Relaxed structures: BaSrFe4O8

In BaSrFe4O8, every Fe atom was replaced by Cr, Mn or Co. Each began in the structure of BaSrFe4O8, and the atoms and the lattice relaxed within its symmetry.

BaSrFe4O8 (P-31m), spin-polarized, not the ground state, relaxed in r2SCAN (VASP):
{"group": "P-31m", "cell": {"a": 5.478, "c": 8.137}, "sites": [["Ba", "1a", 0, 0, 0], ["Fe", "4h", "1/3", "2/3", 0.2286], ["O", "2c", "1/3", "2/3", 0], ["O", "6k", 0, 0.3356, 0.2904], ["Sr", "1b", 0, 0, 0.5]]}

BaSrFe4O8 (P-31m), spin-polarized, not the ground state, relaxed in PBEsol (VASP):
{"group": "P-31m", "cell": {"a": 5.442, "c": 8.11}, "sites": [["Ba", "1a", 0, 0, 0], ["Fe", "4h", "1/3", "2/3", 0.2289], ["O", "2c", "1/3", "2/3", 0], ["O", "6k", 0, 0.3314, 0.2894], ["Sr", "1b", 0, 0, 0.5]]}

BaSrCr4O8 (P-31m), spin-polarized, unstable to distortion according to a learned potential, relaxed in PBEsol (VASP):
{"group": "P-31m", "cell": {"a": 5.38, "c": 8.086}, "sites": [["Ba", "1a", 0, 0, 0], ["Cr", "4h", "1/3", "2/3", 0.2265], ["O", "2c", "1/3", "2/3", 0], ["O", "6k", 0, 0.3348, 0.2884], ["Sr", "1b", 0, 0, 0.5]]}

BaSrMn4O8 (P-31m), spin-polarized, unstable to distortion according to a learned potential, relaxed in PBEsol (VASP):
{"group": "P-31m", "cell": {"a": 5.454, "c": 7.956}, "sites": [["Ba", "1a", 0, 0, 0], ["Mn", "4h", "1/3", "2/3", 0.2308], ["O", "2c", "1/3", "2/3", 0], ["O", "6k", 0, 0.3329, 0.2859], ["Sr", "1b", 0, 0, 0.5]]}

BaSrCo4O8 (P-31m), spin-polarized, not the ground state, relaxed in PBEsol (VASP) (doubtful):
{"group": "P-31m", "cell": {"a": 5.199, "c": 8.15}, "sites": [["Ba", "1a", 0, 0, 0], ["Co", "4h", "1/3", "2/3", 0.2187], ["O", "2c", "1/3", "2/3", 0], ["O", "6k", 0, 0.3467, 0.2887], ["Sr", "1b", 0, 0, 0.5]]}

BaSrCo4O8 (P-31m), held on the lattice of BaSrFe4O8, spin-polarized, relaxed in r2SCAN (VASP):
{"group": "P-31m", "cell": {"a": 5.478, "c": 8.138}, "sites": [["Ba", "1a", 0, 0, 0], ["Co", "4h", "1/3", "2/3", 0.2238], ["O", "2c", "1/3", "2/3", 0], ["O", "6k", 0, 0.3433, 0.2875], ["Sr", "1b", 0, 0, 0.5]]}

BaSrCo4O8 (P-31m), held on the lattice of BaSrFe4O8, spin-polarized, relaxed in PBEsol (VASP) (doubtful):
{"group": "P-31m", "cell": {"a": 5.441, "c": 8.11}, "sites": [["Ba", "1a", 0, 0, 0], ["Co", "4h", "1/3", "2/3", 0.2198], ["O", "2c", "1/3", "2/3", 0], ["O", "6k", 0, 0.3559, 0.2836], ["Sr", "1b", 0, 0, 0.5]]}
